Crystal record: Pd5AgSn3 (P63/mcm)

The starting structure is a calculated one from the Alexandria database (agm003567384).

Method
Our DFT code relaxed the cell in r2SCAN, with our DFT code's soft PAW datasets, plane waves to 500 eV, Gaussian smearing of 0.1 eV. That geometry also served for the hybrid HSE06 (our DFT code). A copy was also relaxed with PBEsol (our DFT code) and the machine-learned potential MACE-MPA-0.

Computing times, on virtual CPUs of a shared AMD EPYC server
Method | k-points | One run
r2SCAN (our DFT code) | 5×5×6 | 1.7 min on 1 CPU
r2SCAN (VASP) | 5×5×6 | not given
PBEsol (our DFT code) | 5×5×6 | 78 s on 1 CPU
r2SCAN+rVV10 (our DFT code) | 5×5×6 | 32 s on 2 CPUs
HSE06 (our DFT code) | 5×5×6 | 48 s on 16 CPUs
HSE12s (our DFT code) | 5×5×6 | 64 s on 16 CPUs
MACE-MPA-0 | n/a | under 1 s on 1 CPU
One run is the wall time to compute the 18-atom cell from scratch, at fixed geometry with those k-points, plus any analysis of its bands, orbitals and charges, which differs between methods.

HSE06 tends to make a metal's bands too wide and its moments too large, so a GGA is often nearer to measurement. The density of states is a broadened average over interpolated bands, and can be 20% or more from the value at the Fermi level itself.

Structure
{"space_group": "P63/mcm (No. 193)", "abc_angstrom": [7.946, 7.946, 5.628], "angles": [90, 90, 120], "sites": [["Pd", "4d", 0.3333, 0.6667, 0], ["Pd", "6g", 0, 0.304, 0.25], ["Ag", "2b", 0, 0, 0], ["Sn", "6g", 0, 0.6356, 0.25]]}

Properties
Property | r2SCAN | HSE06 | PBEsol | MACE-MPA-0
Formation energy (eV/atom) | −0.447 | n/a | −0.494 | −0.448
Volume per atom (Å³) | 17.10 | n/a | 16.72 | 17.74
Bulk modulus (GPa) | n/a | n/a | 154 | 113
Density of states within 0.4 eV of E_F (states/eV per atom) | 0.33 | 0.26 | 0.34 | n/a
Highest phonon at Γ (cm⁻¹) | n/a | n/a | 223 | 186

It has no band gap in r2SCAN. It has none in HSE06 or HSE12s either.

Stability
At 0 K, PBEsol finds it unstable, with imaginary vibration at the zone centre (down to 28i cm⁻¹).